Monoclinic GeCdZn2O4 from first principles

GeCdZn2O4 was derived from MgCdZn2O4 (Pm; itself made from MgZnO2 by substitution) by replacing Mg by Ge.

The geometry is from PBEsol (VASP, 520 eV cutoff) under symmetry constraints. Values from the machine-learned potential MACE-MPA-0 follow a separate relaxation.

Computing times, on virtual CPUs of a shared server
Method | k-points | One run
PBEsol (VASP) | 7×10×6 | 2.5 min on 2 CPUs
MACE-MPA-0 | n/a | under 1 s on 1 CPU
One run is the wall time to compute the 8-atom cell from scratch, at fixed geometry with those k-points, plus any analysis of its bands, orbitals and charges, which differs between methods.

An atom moved by 0.9 Å as the cell relaxed, so its bonds may not be those that it was built with. The cell's proportions changed by 34% as it relaxed.

The crystal is monoclinic (Pm). Its primitive cell in fractional coordinates:
a, b, c = 6.186, 3.13, 5.387 Å; α, β, γ = 90°, 80.2°, 90°
O 0.8647 0 0.9472
O 0.2736 0.5 0.7021
O 0.9306 0.5 0.3765
O 0.391 0 0.0898
Ge 0.4499 0 0.7334
Zn 0.9435 0.5 0.7281
Zn 0.0724 0 0.1985
Cd 0.6183 0.5 0.2244

Zn has 4 O at 1.91 to 2.02 Å; Cd has 5 O at 2.22 to 2.50 Å; Ge has 3 O at 1.89 to 1.93 Å.

Property | PBEsol | MACE-MPA-0
Band gap (eV) | 1.60 | n/a
Formation energy (eV/atom) | −1.246 | −1.317
Volume per atom (Å³) | 12.85 | 13.63
Harmonic-mean electron mass (m_e) | 0.835 | n/a

In PBEsol the gap is indirect; the conduction edge is mainly O p and Cd s. Local-orbital optB88-vdW in the program SIESTA disagrees on the harmonic-mean electron mass, giving 1.080 m_e.

At 0 K, MACE-MPA-0 finds it unstable against strain.